RuPdTi2Ge4 (Pm)

RuPdTi2Ge4 was built from RuPdNi2Ge4 (Pm; itself made from NiGe by substitution) by replacing Ni by Ti.

PBEsol: plane-wave DFT (VASP), gave the structure
SevenNet-0: machine-learned potential, relaxed for itself

Computing times, on virtual CPUs of a shared server
Method | k-points | One run
PBEsol (VASP) | 6×11×6 | 2.5 min on 4 CPUs
SevenNet-0 | n/a | under 1 s on 1 CPU
One run is the wall time to compute the 8-atom cell from scratch, at fixed geometry with those k-points, plus any analysis of its bands, orbitals and charges, which differs between methods.

The density of states is a broadened average over interpolated bands, and can be 20% or more from the value at the Fermi level itself.

The crystal is monoclinic (Pm). Its primitive cell in extended XYZ format, in Å:
8
Lattice="5.9634 0 0.0615 0 3.194 0 0.05 0 6.6295" pbc="T T T"
Ti 3.09 0 4.537
Ti 5.872 1.597 1.271
Ge 3.952 0 0.354
Ge 1.912 1.597 6.201
Ge 1.08 0 2.949
Ge 5.059 1.597 3.826
Ru 0.077 0 5.475
Pd 3.011 1.597 2.152

Method | Formation energy (eV/atom) | Volume per atom (Å³) | Bulk modulus (GPa) | Density of states at E_F (states/eV per atom)
PBEsol | −0.409 | 15.78 | n/a | 0.64
SevenNet-0 | −0.510 | 16.22 | 137 | n/a

It has no band gap in PBEsol.

At 0 K, SevenNet-0 finds no imaginary vibration in a supercell of 16 atoms.